Relaxed structures: N

Hydrostatic pressure was applied to N. The atoms and the lattice relaxed at each pressure.

N (C2221), relaxed in HSE06+D3 (VASP) (doubtful: two programs disagree under rev-vdW-DF2):
{"group": "C222_1", "cell": {"a": 4.142, "b": 6.232, "c": 6.565}, "sites": [["N", "8c", 0.103, 0.1769, 0.6969]]}

N (C2221), relaxed in rev-vdW-DF2 (VASP) (doubtful: two programs disagree under rev-vdW-DF2):
{"group": "C222_1", "cell": {"a": 4.096, "b": 6.14, "c": 6.561}, "sites": [["N", "8c", 0.103, 0.1779, 0.6949]]}

N (C2221), relaxed in r2SCAN+D3(BJ) (VASP) (doubtful: two programs disagree under rev-vdW-DF2):
{"group": "C222_1", "cell": {"a": 4.131, "b": 5.956, "c": 6.336}, "sites": [["N", "8c", 0.1067, 0.1799, 0.6972]]}

N (C2221), relaxed in LDA (ABINIT):
{"group": "C222_1", "cell": {"a": 3.799, "b": 5.819, "c": 6.258}, "sites": [["N", "8c", 0.1079, 0.17, 0.6917]]}

N (C2221), relaxed in PBEsol+D3 (SIESTA):
{"group": "C222_1", "cell": {"a": 4.109, "b": 5.785, "c": 6.069}, "sites": [["N", "8c", 0.1167, 0.18, 0.7003]]}

N (C2221), at 0.5 GPa, relaxed in HSE06+D3 (VASP) (doubtful: two programs disagree under rev-vdW-DF2):
{"group": "C222_1", "cell": {"a": 3.971, "b": 6.062, "c": 6.44}, "sites": [["N", "8c", 0.1037, 0.1742, 0.6932]]}

N (C2221), at 0.5 GPa, relaxed in rev-vdW-DF2 (VASP) (doubtful: two programs disagree under rev-vdW-DF2):
{"group": "C222_1", "cell": {"a": 3.957, "b": 5.93, "c": 6.379}, "sites": [["N", "8c", 0.1059, 0.1767, 0.6929]]}

N (C2221), at 0.5 GPa, relaxed in r2SCAN+D3(BJ) (VASP) (doubtful: two programs disagree under rev-vdW-DF2):
{"group": "C222_1", "cell": {"a": 3.94, "b": 5.786, "c": 6.275}, "sites": [["N", "8c", 0.1072, 0.1782, 0.6931]]}

N (C2221), at 0.5 GPa, relaxed in LDA (ABINIT):
{"group": "C222_1", "cell": {"a": 3.709, "b": 5.677, "c": 6.139}, "sites": [["N", "8c", 0.1098, 0.1695, 0.6901]]}

N (C2221), at 1 GPa, relaxed in HSE06+D3 (VASP) (doubtful: two programs disagree under rev-vdW-DF2):
{"group": "C222_1", "cell": {"a": 3.852, "b": 5.942, "c": 6.365}, "sites": [["N", "8c", 0.1041, 0.1726, 0.6907]]}

N (C2221), at 1 GPa, relaxed in rev-vdW-DF2 (VASP) (doubtful: two programs disagree under rev-vdW-DF2):
{"group": "C222_1", "cell": {"a": 3.842, "b": 5.81, "c": 6.293}, "sites": [["N", "8c", 0.1072, 0.1743, 0.6908]]}

N (C2221), at 1 GPa, relaxed in r2SCAN+D3(BJ) (VASP) (doubtful: two programs disagree under rev-vdW-DF2):
{"group": "C222_1", "cell": {"a": 3.826, "b": 5.68, "c": 6.24}, "sites": [["N", "8c", 0.1071, 0.1779, 0.6905]]}

N (C2221), at 1 GPa, relaxed in LDA (ABINIT):
{"group": "C222_1", "cell": {"a": 3.637, "b": 5.582, "c": 6.073}, "sites": [["N", "8c", 0.1104, 0.1696, 0.6885]]}

N (C2221), at 1 GPa, relaxed in PBEsol+D3 (SIESTA) (doubtful: it relaxed to a cell whose proportions differ from the given one's by over 8%):
{"group": "C222_1", "cell": {"a": 3.588, "b": 5.627, "c": 6.434}, "sites": [["N", "8c", 0.0992, 0.1739, 0.6816]]}

N (C2221), at 1.5 GPa, relaxed in HSE06+D3 (VASP):
{"group": "C222_1", "cell": {"a": 3.816, "b": 5.83, "c": 6.248}, "sites": [["N", "8c", 0.1071, 0.1726, 0.6909]]}

N (C2221), at 1.5 GPa, relaxed in rev-vdW-DF2 (VASP):
{"group": "C222_1", "cell": {"a": 3.769, "b": 5.712, "c": 6.221}, "sites": [["N", "8c", 0.1083, 0.1738, 0.6895]]}

N (C2221), at 1.5 GPa, relaxed in r2SCAN+D3(BJ) (VASP):
{"group": "C222_1", "cell": {"a": 3.771, "b": 5.592, "c": 6.161}, "sites": [["N", "8c", 0.1086, 0.1776, 0.6896]]}

N (C2221), at 1.5 GPa, relaxed in LDA (ABINIT):
{"group": "C222_1", "cell": {"a": 3.591, "b": 5.506, "c": 6.008}, "sites": [["N", "8c", 0.1116, 0.1696, 0.6876]]}

N (C2221), at 1.5 GPa, relaxed in PBEsol+D3 (SIESTA) (doubtful: it relaxed to a cell whose proportions differ from the given one's by over 8%):
{"group": "C222_1", "cell": {"a": 3.911, "b": 5.494, "c": 5.848}, "sites": [["N", "8c", 0.1206, 0.1768, 0.6965]]}

N (C2221), at 2 GPa, relaxed in HSE06+D3 (VASP):
{"group": "C222_1", "cell": {"a": 3.728, "b": 5.75, "c": 6.227}, "sites": [["N", "8c", 0.1055, 0.1724, 0.6882]]}

N (C2221), at 2 GPa, relaxed in rev-vdW-DF2 (VASP):
{"group": "C222_1", "cell": {"a": 3.714, "b": 5.631, "c": 6.159}, "sites": [["N", "8c", 0.109, 0.1736, 0.6883]]}

N (C2221), at 2 GPa, relaxed in r2SCAN+D3(BJ) (VASP):
{"group": "C222_1", "cell": {"a": 3.714, "b": 5.529, "c": 6.111}, "sites": [["N", "8c", 0.1094, 0.1769, 0.6886]]}

N (C2221), at 2 GPa, relaxed in LDA (ABINIT):
{"group": "C222_1", "cell": {"a": 3.546, "b": 5.447, "c": 5.961}, "sites": [["N", "8c", 0.1122, 0.1695, 0.6867]]}
